Relaxed structures: Hf3Ni2Si3

Biaxial strain was applied to Hf3Ni2Si3 in the (010) plane. Positive strain is tensile. The atoms and the rest of the lattice relaxed, so that the only stress is the imposed one.

Hf3Ni2Si3 (Cmcm), -0.8% biaxial strain in the (010) plane, relaxed in r2SCAN (VASP):
{"group": "Cmcm", "cell": {"a": 3.79, "b": 9.873, "c": 12.741}, "sites": [["Hf", "4c", 0, 0.1338, 0.75], ["Hf", "8f", 0, 0.4278, 0.6181], ["Ni", "8f", 0, 0.28, 0.0865], ["Si", "4c", 0, 0.1627, 0.25], ["Si", "8f", 0, 0.1102, 0.5408]]}

Hf3Ni2Si3 (Cmcm), -0.8% biaxial strain in the (010) plane, relaxed in PBEsol (VASP):
{"group": "Cmcm", "cell": {"a": 3.781, "b": 9.816, "c": 12.708}, "sites": [["Hf", "4c", 0, 0.1344, 0.75], ["Hf", "8f", 0, 0.4282, 0.6181], ["Ni", "8f", 0, 0.2801, 0.0879], ["Si", "4c", 0, 0.161, 0.25], ["Si", "8f", 0, 0.111, 0.5406]]}

Hf3Ni2Si3 (Cmcm), +0.8% biaxial strain in the (010) plane, relaxed in r2SCAN (VASP):
{"group": "Cmcm", "cell": {"a": 3.851, "b": 9.718, "c": 12.946}, "sites": [["Hf", "4c", 0, 0.1336, 0.75], ["Hf", "8f", 0, 0.4251, 0.6175], ["Ni", "8f", 0, 0.2824, 0.0896], ["Si", "4c", 0, 0.1604, 0.25], ["Si", "8f", 0, 0.1128, 0.5408]]}

Hf3Ni2Si3 (Cmcm), +0.8% biaxial strain in the (010) plane, relaxed in PBEsol (VASP):
{"group": "Cmcm", "cell": {"a": 3.842, "b": 9.662, "c": 12.913}, "sites": [["Hf", "4c", 0, 0.1344, 0.75], ["Hf", "8f", 0, 0.4256, 0.6174], ["Ni", "8f", 0, 0.2825, 0.0911], ["Si", "4c", 0, 0.1587, 0.25], ["Si", "8f", 0, 0.1138, 0.5405]]}

Hf3Ni2Si3 (Cmcm), +1.6% biaxial strain in the (010) plane, relaxed in r2SCAN (VASP):
{"group": "Cmcm", "cell": {"a": 3.881, "b": 9.65, "c": 13.049}, "sites": [["Hf", "4c", 0, 0.1336, 0.75], ["Hf", "8f", 0, 0.4239, 0.6172], ["Ni", "8f", 0, 0.2835, 0.091], ["Si", "4c", 0, 0.1597, 0.25], ["Si", "8f", 0, 0.1141, 0.5409]]}

Hf3Ni2Si3 (Cmcm), +1.6% biaxial strain in the (010) plane, relaxed in PBEsol (VASP):
{"group": "Cmcm", "cell": {"a": 3.872, "b": 9.594, "c": 13.015}, "sites": [["Hf", "4c", 0, 0.1345, 0.75], ["Hf", "8f", 0, 0.4243, 0.6171], ["Ni", "8f", 0, 0.2836, 0.0924], ["Si", "4c", 0, 0.158, 0.25], ["Si", "8f", 0, 0.1151, 0.5405]]}

Hf3Ni2Si3 (Cmcm), +1.6% biaxial strain in the (010) plane, other dimensions held, relaxed in r2SCAN (VASP):
{"group": "Cmcm", "cell": {"a": 3.881, "b": 9.791, "c": 13.049}, "sites": [["Hf", "4c", 0, 0.1335, 0.75], ["Hf", "8f", 0, 0.4248, 0.6174], ["Ni", "8f", 0, 0.2825, 0.0896], ["Si", "4c", 0, 0.1607, 0.25], ["Si", "8f", 0, 0.113, 0.5409]]}

Hf3Ni2Si3 (Cmcm), +1.6% biaxial strain in the (010) plane, other dimensions held, relaxed in PBEsol (VASP):
{"group": "Cmcm", "cell": {"a": 3.872, "b": 9.736, "c": 13.015}, "sites": [["Hf", "4c", 0, 0.1343, 0.75], ["Hf", "8f", 0, 0.4252, 0.6173], ["Ni", "8f", 0, 0.2826, 0.091], ["Si", "4c", 0, 0.159, 0.25], ["Si", "8f", 0, 0.114, 0.5407]]}
